TiSi5N8 (I-4)

This crystal was built from GeSi5N8 (I-4; itself made from Si3N4 by substitution) by replacing Ge by Ti.

LDA: plane-wave DFT (our DFT code), gave the structure
B3LYP: hybrid DFT (VASP), at the LDA geometry
PET-MAD-S 1.6: machine-learned potential, relaxed for itself

Computing times, on virtual CPUs of a shared Intel Xeon (Granite Rapids) server
Method | k-points | One run
LDA (our DFT code) | 6×6×6 | 59 s on 1 CPU
GLLB-SC (GPAW) | 6×6×6 | not given
B3LYP (VASP) | 3×3×3 | not given
PET-MAD-S 1.6 | n/a | under 1 s on 1 CPU
One run is the wall time to compute the 14-atom cell from scratch, at fixed geometry with those k-points, plus any analysis of its bands, orbitals and charges, which differs between methods.

The crystal is tetragonal (I-4). Its primitive cell in POSCAR format:
TiSi5N8
1.0
-3.2607 -3.2607 3.2482
3.2607 3.2607 3.2482
-3.2607 3.2607 -3.2482
N Si Ti
8 5 1
Direct
0.3204 0.6226 0.7689
0.4485 0.6796 0.3022
0.8816 0.0704 0.2548
0.3774 0.1463 0.6978
0.8537 0.5515 0.2311
0.3732 0.1184 0.1888
0.8156 0.6268 0.7452
0.9296 0.1844 0.8112
0.6222 0.4917 0.3684
0 0 0
0.7462 0.3778 0.8694
0.5083 0.8767 0.1306
0.1233 0.2538 0.6316
0.25 0.75 0.5

Ti has 4 N at 1.87 Å; Si has 4 N at 1.72 to 1.77 Å.

Property | Method and value
Band gap (eV) | LDA gives 2.73, B3LYP gives 4.56
Formation energy (eV/atom) | LDA gives −1.342, PET-MAD-S 1.6 gives −1.220
Volume per atom (Å³) | LDA gives 9.87, PET-MAD-S 1.6 gives 10.06
Mean static permittivity | LDA gives 11.3
Bulk modulus (GPa) | LDA gives 249, PET-MAD-S 1.6 gives 238

In LDA the gap is direct; the valence edge is mainly N p; the conduction edge is mainly Ti d. The tight-binding model GFN1-xTB disagrees on the band gap, giving 1.29 eV.

At 0 K, LDA finds no imaginary vibration at the zone centre.